Crystal record: LiTaSe3 (R3c)

This crystal was derived from LiTaO3 (R3c) by replacing O by Se.

How was it computed?
The geometry is from r2SCAN (our DFT code, 500 eV cutoff) under symmetry constraints. Single-point runs followed with the hybrid HSE06 (VASP). Values from PBEsol (our DFT code) and the machine-learned potential MACE-MPA-0 follow a separate relaxation.

Computing times, on virtual CPUs of a shared Intel Xeon server
Method | k-points | One run
r2SCAN (our DFT code) | 5×5×5 | 1.9 min on 1 CPU
PBEsol (our DFT code) | 5×5×5 | 67 s on 1 CPU
r2SCAN+D3(BJ)-ATM (our DFT code) | 5×5×5 | 70 s on 1 CPU
HISS (our DFT code) | 3×3×3 | 2.4 min on 1 CPU
HSE06 (VASP) | 3×3×3 | not given
MACE-MPA-0 | n/a | under 1 s on 1 CPU
One run is the wall time to compute the 10-atom cell from scratch, at fixed geometry with those k-points, plus any analysis of its bands, orbitals and charges, which differs between methods.

What does the calculation predict?
Property | Method and value
Band gap (eV) | r2SCAN gives 0.97, HSE06 gives 1.29, PBEsol gives 0.56
Formation energy (eV/atom) | r2SCAN gives −0.922, PBEsol gives −0.769, MACE-MPA-0 gives −0.731
Volume per atom (Å³) | r2SCAN gives 22.13, PBEsol gives 21.32, MACE-MPA-0 gives 22.40
Bulk modulus (GPa) | PBEsol gives 52
Harmonic-mean electron mass (m_e) | r2SCAN gives 0.454, PBEsol gives 0.339
Harmonic-mean hole mass (m_e) | r2SCAN gives 0.53, PBEsol gives 0.32
Shear modulus (GPa) | PBEsol gives 22

In r2SCAN the gap is indirect; the valence edge is mainly Se p; the conduction edge is mainly Ta d.

What is known of its stability?
At 0 K, r2SCAN finds no imaginary vibration at the zone centre, though MACE-MPA-0 finds almost no stiffness against one strain.

Where are the atoms?
The crystal is trigonal (R3c). Its primitive cell in POSCAR format:
LiTaSe3
1.0
3.298 1.9041 5.8728
-3.298 1.9041 5.8728
0 -3.8081 5.8728
Li Se Ta
2 6 2
Direct
0.9808 0.9808 0.9808
0.4808 0.4808 0.4808
0.0399 0.4031 0.6829
0.4031 0.6829 0.0399
0.6829 0.0399 0.4031
0.1829 0.9031 0.5399
0.5399 0.1829 0.9031
0.9031 0.5399 0.1829
0.8062 0.8062 0.8062
0.3062 0.3062 0.3062